Computed properties of Ni2CuSn (Ama2)

The starting structure is that of Ni3Sn (P6_3/mmc), with 1/3 of the Ni replaced by Cu in one ordered arrangement.

Method
Structure relaxed by PBE in the program VASP. Relaxed separately: the machine-learned potential MACE-MPA-0.

Computing times, on virtual CPUs of a shared server
Method | k-points | One run
PBE (VASP) | 9×8×8 | 2.9 min on 2 CPUs
MACE-MPA-0 | n/a | under 1 s on 1 CPU
One run is the wall time to compute the 8-atom cell from scratch, at fixed geometry with those k-points, plus any analysis of its bands, orbitals and charges, which differs between methods.

The density of states is a broadened average over interpolated bands, and can be 20% or more from the value at the Fermi level itself. The properties listed below are for a state with no moment on Ni.

Structure
The crystal is orthorhombic, Ama2 (No. 40), with a = 4.302 Å, b = 9.378 Å, c = 5.339 Å. Its sites are Ni 4b (3/4, 0.164, 0.004), 4b (1/4, 0.079, 0.757); Cu 4b (1/4, 0.075, 0.232); Sn 4b (1/4, 0.330, 0.007).

Properties
Property | Method and value
Formation energy (eV/atom) | PBE gives −0.119, MACE-MPA-0 gives −0.123
Volume per atom (Å³) | PBE gives 13.46, MACE-MPA-0 gives 13.36
Bulk modulus (GPa) | MACE-MPA-0 gives 140
Density of states at E_F (states/eV per atom) | PBE gives 0.62

It has no band gap in PBE, and the states at the Fermi level are mainly Ni d.

Stability
At 0 K, MACE-MPA-0 finds no imaginary vibration in a supercell of 64 atoms.